Relaxed structures: TaW7

One point defect at a time was put into TaW7: W vacancy (site 1 of 3); W vacancy (site 3 of 3); H interstitial. The perfect cell has 32 atoms. Its lattice was held, and the atoms relaxed.

A neutral W vacancy (site 1 of 3) in TaW7 (P-4m2), 32-atom cell, relaxed in r2SCAN:
31
Lattice="-5.0768 5.0768 -5.0769 -5.0768 5.0768 5.0769 5.0768 5.0768 5.0769" pbc="T T T"
Ta -5.066 5.078 -2.527
W -6.336 7.615 -1.285
W -3.687 7.615 -1.287
W -2.505 5.131 -1.241
W 0.013 0.016 0.014
W -5.072 5.076 0.002
W 0.013 5.061 0.014
W -5.072 10.154 0.002
W -5.08 7.615 1.233
W -0.046 7.615 1.168
W -0.01 2.538 1.252
W -2.548 3.801 1.284
W -2.554 6.335 1.302
W -7.626 8.879 1.282
W -2.554 8.895 1.302
W -7.629 11.417 1.276
W -2.548 11.429 1.284
Ta -5.068 5.085 2.534
Ta 0.011 5.076 2.55
Ta -5.068 10.145 2.534
W 2.572 5.022 3.836
W -2.535 5.07 3.833
W -6.361 7.615 3.788
W -3.812 7.615 3.793
W -1.261 7.615 3.788
W 1.27 7.615 3.784
W -2.535 10.161 3.833
W -3.877 12.692 3.78
W -0.037 7.615 6.37
W -2.553 8.891 6.353
W -2.549 11.428 6.359

A neutral W vacancy (site 1 of 3) in TaW7 (P-4m2), 32-atom cell, relaxed in PBEsol:
31
Lattice="-5.0545 5.0545 -5.0544 -5.0545 5.0545 5.0544 5.0545 5.0545 5.0544" pbc="T T T"
Ta -5.043 5.057 -2.517
W -6.309 7.582 -1.279
W -3.661 7.582 -1.283
W -2.496 5.103 -1.235
W 0.01 0.015 0.013
W 0.01 5.04 0.013
W -5.05 5.055 0.002
W -5.05 10.108 0.002
W -0.008 2.527 1.248
W -5.057 7.582 1.227
W -0.044 7.582 1.169
W -2.537 3.785 1.28
W -2.541 6.309 1.294
W -7.593 8.84 1.275
W -2.541 8.854 1.294
W -7.593 11.367 1.271
W -2.537 11.379 1.28
Ta -5.048 5.06 2.524
Ta 0.011 5.052 2.538
Ta -5.048 10.103 2.524
W -2.525 5.046 3.816
W 2.558 5.006 3.82
W -6.332 7.582 3.772
W -3.795 7.582 3.776
W -1.257 7.582 3.772
W 1.265 7.582 3.766
W -2.525 10.117 3.816
W -3.871 12.636 3.764
W -0.034 7.582 6.334
W -2.539 8.851 6.326
W -2.538 11.378 6.33

A neutral W vacancy (site 3 of 3) in TaW7 (P-4m2), 32-atom cell, relaxed in r2SCAN:
{"group": "Imm2", "cell": {"a": 10.154, "b": 10.154, "c": 10.154}, "sites": [["Ta", "4d", 0, 0.2489, 0.2493], ["Ta", "4d", 0, 0.256, 0.7478], ["W", "2a", 0, 0, 0.122], ["W", "2a", 0, 0, 0.6231], ["W", "2b", 0, 0.5, 0.1244], ["W", "4c", 0.1242, 0, 0.3749], ["W", "4c", 0.1248, 0, 0.8724], ["W", "4c", 0.1249, 0.5, 0.3768], ["W", "4c", 0.1261, 0.5, 0.8758], ["W", "4d", 0, 0.2496, 0.9989], ["W", "4d", 0, 0.2508, 0.4974], ["W", "8e", 0.2494, 0.2502, 0.8771], ["W", "8e", 0.2495, 0.3753, 0.1264], ["W", "8e", 0.2498, 0.375, 0.6268]]}

A neutral W vacancy (site 3 of 3) in TaW7 (P-4m2), 32-atom cell, relaxed in PBEsol:
{"group": "Imm2", "cell": {"a": 10.109, "b": 10.109, "c": 10.109}, "sites": [["Ta", "4d", 0, 0.2435, 0.7478], ["Ta", "4d", 0, 0.2511, 0.2493], ["W", "2a", 0, 0, 0.1242], ["W", "2b", 0, 0.5, 0.122], ["W", "2b", 0, 0.5, 0.6231], ["W", "4c", 0.1244, 0.5, 0.3749], ["W", "4c", 0.1248, 0, 0.3774], ["W", "4c", 0.1249, 0.5, 0.8723], ["W", "4c", 0.1259, 0, 0.875], ["W", "4d", 0, 0.2487, 0.4978], ["W", "4d", 0, 0.2508, 0.9989], ["W", "8e", 0.249, 0.1249, 0.6267], ["W", "8e", 0.2494, 0.1247, 0.1264], ["W", "8e", 0.2494, 0.2499, 0.8771]]}

A neutral H interstitial in TaW7 (P-4m2), 32-atom cell, relaxed in r2SCAN:
33
Lattice="-5.0768 5.0768 -5.0769 -5.0768 5.0768 5.0769 5.0768 5.0768 5.0769" pbc="T T T"
Ta -5.074 5.077 -2.536
W -6.349 7.617 -1.282
W -3.821 7.604 -1.296
W -2.54 5.071 -1.249
H -1.454 9.066 -0.188
W -0.001 5.077 -0.001
W 0 2.544 1.248
W -5.081 7.614 1.246
W 0.003 7.612 1.248
W -2.538 3.81 1.282
W -2.541 6.345 1.289
W -7.615 8.884 1.283
W -2.574 8.885 1.338
W -7.609 11.424 1.278
W -2.549 11.437 1.295
Ta -5.07 5.085 2.529
Ta -0.003 5.08 2.536
Ta -5.081 10.146 2.537
W -2.532 5.079 3.829
W 2.525 5.092 3.818
W -6.349 7.615 3.793
W -3.809 7.619 3.801
W -1.27 7.616 3.794
W 1.268 7.616 3.789
W -2.542 10.156 3.837
W -6.347 12.64 3.751
W -3.804 12.687 3.791
W -5.023 5.117 5.079
W 0.003 5.076 5.074
W -0.002 10.152 5.076
W 0.001 7.614 6.318
W -2.538 8.886 6.361
W -2.543 11.425 6.359

A neutral H interstitial in TaW7 (P-4m2), 32-atom cell, relaxed in PBEsol:
33
Lattice="-5.0545 5.0545 -5.0544 -5.0545 5.0545 5.0544 5.0545 5.0545 5.0544" pbc="T T T"
Ta -5.053 5.056 -2.524
W -6.322 7.585 -1.276
W -3.803 7.572 -1.289
W -2.531 5.048 -1.245
H -1.436 9.016 -0.174
W -0.002 5.056 -0.001
W 0 2.534 1.243
W -5.061 7.58 1.241
W 0.001 7.581 1.24
W -2.526 3.793 1.275
W -2.531 6.317 1.281
W -7.583 8.845 1.276
W -2.567 8.845 1.335
W -7.576 11.374 1.271
W -2.537 11.387 1.287
Ta -5.049 5.061 2.519
Ta -0.003 5.059 2.525
Ta -5.06 10.102 2.526
W -6.32 12.582 3.73
W -2.52 5.057 3.811
W 2.515 5.068 3.802
W -6.321 7.581 3.777
W -3.792 7.586 3.784
W -1.266 7.583 3.777
W 1.263 7.583 3.772
W -2.531 10.113 3.821
W -3.787 12.633 3.774
W -4.997 5.1 5.056
W 0.003 5.053 5.051
W -0.004 10.107 5.053
W 0.002 7.58 6.288
W -2.527 8.846 6.333
W -2.533 11.376 6.331
